Relaxed structures: MgHgS2

In MgHgS2, every Hg atom was replaced by Zn or Cd. Each began in the structure of MgHgS2, and the atoms and the lattice relaxed within its symmetry.

MgHgS2 (R-3m), relaxed in N12 (VASP):
{"group": "R-3m", "cell": {"a": 3.918, "c": 21.321}, "sites": [["Hg", "3b", 0, 0, 0.5], ["Mg", "3a", 0, 0, 0], ["S", "6c", 0, 0, 0.3918]]}

MgHgS2 (R-3m), relaxed in LDA (SIESTA):
{"group": "R-3m", "cell": {"a": 3.886, "c": 21.329}, "sites": [["Hg", "3b", 0, 0, 0.5], ["Mg", "3a", 0, 0, 0], ["S", "6c", 0, 0, 0.3918]]}

MgZnS2 (R-3m), unstable to distortion according to a learned potential, relaxed in PBEsol (Quantum ESPRESSO):
{"group": "R-3m", "cell": {"a": 3.918, "c": 20.283}, "sites": [["Mg", "3a", 0, 0, 0], ["S", "6c", 0, 0, 0.3959], ["Zn", "3b", 0, 0, 0.5]]}

MgZnS2 (R-3m), unstable to distortion according to a learned potential, relaxed in N12 (VASP):
{"group": "R-3m", "cell": {"a": 3.897, "c": 20.282}, "sites": [["Mg", "3a", 0, 0, 0], ["S", "6c", 0, 0, 0.3961], ["Zn", "3b", 0, 0, 0.5]]}

MgZnS2 (R-3m), unstable to distortion according to a learned potential, relaxed in r2SCAN (VASP):
{"group": "R-3m", "cell": {"a": 3.929, "c": 20.413}, "sites": [["Mg", "3a", 0, 0, 0], ["S", "6c", 0, 0, 0.3964], ["Zn", "3b", 0, 0, 0.5]]}

MgZnS2 (R-3m), unstable to distortion according to a learned potential, relaxed in LDA (SIESTA):
{"group": "R-3m", "cell": {"a": 3.886, "c": 20.26}, "sites": [["Mg", "3a", 0, 0, 0], ["S", "6c", 0, 0, 0.3957], ["Zn", "3b", 0, 0, 0.5]]}

MgCdS2 (R-3m), unstable to distortion according to a learned potential, relaxed in N12 (VASP):
{"group": "R-3m", "cell": {"a": 3.91, "c": 21.361}, "sites": [["Cd", "3b", 0, 0, 0.5], ["Mg", "3a", 0, 0, 0], ["S", "6c", 0, 0, 0.3922]]}

MgCdS2 (R-3m), unstable to distortion according to a learned potential, relaxed in r2SCAN (VASP):
{"group": "R-3m", "cell": {"a": 3.936, "c": 21.607}, "sites": [["Cd", "3b", 0, 0, 0.5], ["Mg", "3a", 0, 0, 0], ["S", "6c", 0, 0, 0.3926]]}

MgCdS2 (R-3m), unstable to distortion according to a learned potential, relaxed in HSE06 (VASP):
{"group": "R-3m", "cell": {"a": 3.962, "c": 21.539}, "sites": [["Cd", "3b", 0, 0, 0.5], ["Mg", "3a", 0, 0, 0], ["S", "6c", 0, 0, 0.3923]]}

MgCdS2 (R-3m), unstable to distortion according to a learned potential, relaxed in LDA (SIESTA):
{"group": "R-3m", "cell": {"a": 3.901, "c": 21.341}, "sites": [["Cd", "3b", 0, 0, 0.5], ["Mg", "3a", 0, 0, 0], ["S", "6c", 0, 0, 0.3921]]}
